Relaxed structures: Ti4MnIr

Films of Ti4MnIr were cut with (110) or (101) faces. Each has the bulk's composition, and bare surfaces. The in-plane lattice was held at the bulk's, and all atoms relaxed.

The (110) surface of Ti4MnIr (P4/mmm), 8.5 Å film, spin-polarized, relaxed in PBEsol:
24
Lattice="9.4785 0 0 0 4.2734 0 0 0 19.4121" pbc="T T F"
Ti 3.296 2.137 6.436
Ti 6.183 2.137 6.436
Ti 1.354 0 6.636
Ir 4.739 0 6.616
Ti 8.124 0 6.636
Mn 0 2.137 6.698
Mn 0 0 8.631
Ti 3.174 0 8.621
Ti 6.304 0 8.621
Ti 1.446 2.137 8.633
Ir 4.739 2.137 8.623
Ti 8.032 2.137 8.633
Ti 1.446 0 10.779
Ir 4.739 0 10.789
Ti 8.032 0 10.779
Mn 0 2.137 10.781
Ti 3.174 2.137 10.791
Ti 6.304 2.137 10.791
Mn 0 0 12.714
Ti 1.354 2.137 12.776
Ir 4.739 2.137 12.796
Ti 8.124 2.137 12.776
Ti 3.296 0 12.976
Ti 6.183 0 12.976

The (110) surface of Ti4MnIr (P4/mmm), 8.5 Å film, spin-polarized, relaxed in r2SCAN (doubtful):
24
Lattice="9.6159 0 0 0 4.3214 0 0 0 19.4121" pbc="T T F"
Ti 3.355 2.161 6.431
Ti 6.261 2.161 6.431
Ti 1.486 0 6.477
Ti 8.13 0 6.477
Mn 0 2.161 6.516
Ir 4.808 0 6.594
Mn 0 0 8.5
Ti 3.232 0 8.601
Ti 6.384 0 8.601
Ir 4.808 2.161 8.624
Ti 1.502 2.161 8.655
Ti 8.114 2.161 8.655
Ti 1.502 0 10.757
Ir 4.808 0 10.789
Ti 8.114 0 10.757
Ti 3.232 2.161 10.811
Ti 6.384 2.161 10.811
Mn 0 2.161 10.912
Ir 4.808 2.161 12.818
Mn 0 0 12.896
Ti 1.486 2.161 12.935
Ti 8.13 2.161 12.935
Ti 3.355 0 12.981
Ti 6.261 0 12.981

The (101) surface of Ti4MnIr (P4/mmm), 11.5 Å film, spin-polarized, relaxed in PBEsol:
24
Lattice="9.9485 0 0 0 3.0217 0 0 0 23.6674" pbc="T T F"
Ti 6.188 0 6.639
Ti 0.503 1.511 6.568
Ir 4.412 1.511 7.505
Mn 9.13 0 7.652
Ti 2.184 0 8.308
Ti 7.297 1.511 8.658
Ti 5.113 0 9.427
Ti 0.112 1.511 9.384
Ir 3.138 1.511 10.342
Mn 8.19 0 10.44
Ti 1.236 0 11.36
Ti 6.299 1.511 11.465
Ti 9.004 1.511 12.203
Ti 4.118 0 12.307
Mn 7.113 0 13.227
Ir 2.217 1.511 13.326
Ti 0.242 0 14.241
Ti 5.242 1.511 14.284
Ti 8.007 1.511 15.01
Ti 3.17 0 15.359
Mn 6.173 0 16.016
Ir 0.943 1.511 16.163
Ti 9.116 0 17.029
Ti 4.851 1.511 17.1
